Crystal record: TaNbAs2 (R-3m)

The starting structure is that of NbN (Fm-3m), with half of the Nb replaced by Ta and N replaced by As in one ordered arrangement.

We optimised the atoms and lattice with plane-wave r2SCAN in VASP, keeping the symmetry. For comparison we relaxed it with PBEsol (GPAW) and the machine-learned potential PET-OMAD-S.

Computing times, on virtual CPUs of a shared AMD EPYC server
Method | k-points | One run
r2SCAN (VASP) | 11×11×11 | not given
r2SCAN (GPAW) | 11×11×11 | 2.4 min on 8 CPUs
PBEsol (GPAW) | 11×11×11 | 2.7 min on 2 CPUs
TPSS (VASP) | 11×11×11 | not given
PET-OMAD-S | n/a | under 1 s on 1 CPU
One run is the wall time to compute the 4-atom cell from scratch, at fixed geometry with those k-points, plus any analysis of its bands, orbitals and charges, which differs between methods.

A machine-learned potential finds that this structure, once disturbed, distorts and gains at least 367 meV per atom. The Fermi velocity is from interpolated bands, which at times puts it 10 to 20% too low. The density of states is a broadened average over interpolated bands, and can be 20% or more from the value at the Fermi level itself.

The crystal is trigonal (R-3m). Its primitive cell in extended XYZ format, in Å:
4
Lattice="1.851 3.2061 0 -1.851 3.2061 0 0 -2.1374 6.1042" pbc="T T T"
As 0 0 4.56
As 0 4.275 1.545
Nb 0 0 0
Ta 0 2.137 3.052

Property | r2SCAN | PBEsol | PET-OMAD-S
Formation energy (eV/atom) | −0.192 | −0.156 | −0.153
Volume per atom (Å³) | 18.11 | 17.71 | 17.81
Bulk modulus (GPa) | n/a | n/a | 160
Density of states at E_F (states/eV per atom) | 0.84 | 0.84 | n/a
Mean Fermi velocity (10⁵ m/s) | 5.2 | 5.0 | n/a

It has no band gap in r2SCAN, and the states at the Fermi level are mainly Nb d and Ta d.

At 0 K, PET-OMAD-S finds it unstable, with imaginary vibration at the zone centre (down to 156i cm⁻¹).